Relaxed structures: BaCu2O2

Superlattices of BaCu2O2 and BaLi2O2 were built with (001) interfaces. Each has n planes of Cu and then n of Li, and n was varied. Each stands free: its atoms and lattice relaxed, so the two kinds of layer share one in-plane lattice. The two pure crystals are given unstrained, in the same structure.

BaLiCuO2 (Imma), 1 + 1 superlattice, relaxed in PBEsol (Quantum ESPRESSO):
{"group": "Imma", "cell": {"a": 5.444, "b": 5.774, "c": 10.123}, "sites": [["Ba", "4e", 0, 0.25, 0.6338], ["Cu", "4c", 0.25, 0.25, 0.25], ["Li", "4a", 0, 0, 0], ["O", "4e", 0, 0.25, 0.3694], ["O", "4e", 0, 0.25, 0.8903]]}

BaLiCuO2 (Imma), 1 + 1 superlattice, relaxed in r2SCAN (VASP):
{"group": "Imma", "cell": {"a": 5.486, "b": 5.803, "c": 10.158}, "sites": [["Ba", "4e", 0, 0.25, 0.6334], ["Cu", "4c", 0.25, 0.25, 0.25], ["Li", "4a", 0, 0, 0], ["O", "4e", 0, 0.25, 0.3691], ["O", "4e", 0, 0.25, 0.8912]]}

BaLiCuO2 (P-4m2), 2 + 2 superlattice, relaxed in PBEsol (Quantum ESPRESSO):
{"group": "P-4m2", "cell": {"a": 5.63, "c": 10.027}, "sites": [["Ba", "1a", 0, 0, 0], ["Ba", "1c", 0.5, 0.5, 0.5], ["Ba", "2g", 0, 0.5, 0.7461], ["Cu", "4k", 0.258, 0.5, 0.117], ["Li", "4j", 0, 0.2597, 0.3648], ["O", "2e", 0, 0, 0.2619], ["O", "2f", 0.5, 0.5, 0.2391], ["O", "2g", 0, 0.5, 0.0081], ["O", "2g", 0, 0.5, 0.4866]]}

BaLiCuO2 (P-4m2), 2 + 2 superlattice, relaxed in r2SCAN (VASP):
{"group": "P-4m2", "cell": {"a": 5.671, "c": 10.061}, "sites": [["Ba", "1a", 0, 0, 0], ["Ba", "1c", 0.5, 0.5, 0.5], ["Ba", "2g", 0, 0.5, 0.7452], ["Cu", "4k", 0.2571, 0.5, 0.1176], ["Li", "4j", 0, 0.2595, 0.364], ["O", "2e", 0, 0, 0.2621], ["O", "2f", 0.5, 0.5, 0.2389], ["O", "2g", 0, 0.5, 0.0082], ["O", "2g", 0, 0.5, 0.4847]]}

BaLi2O2 (I41/amd), relaxed in HSE06 (VASP):
{"group": "I4_1/amd", "origin": 2, "cell": {"a": 5.575, "c": 10.123}, "sites": [["Ba", "4b", 0, 0.25, 0.375], ["Li", "8c", 0, 0, 0], ["O", "8e", 0, 0.25, 0.1124]]}

BaLi2O2 (I41/amd), relaxed in PBEsol (Quantum ESPRESSO):
{"group": "I4_1/amd", "origin": 2, "cell": {"a": 5.547, "c": 10.156}, "sites": [["Ba", "4b", 0, 0.25, 0.375], ["Li", "8c", 0, 0, 0], ["O", "8e", 0, 0.25, 0.1137]]}
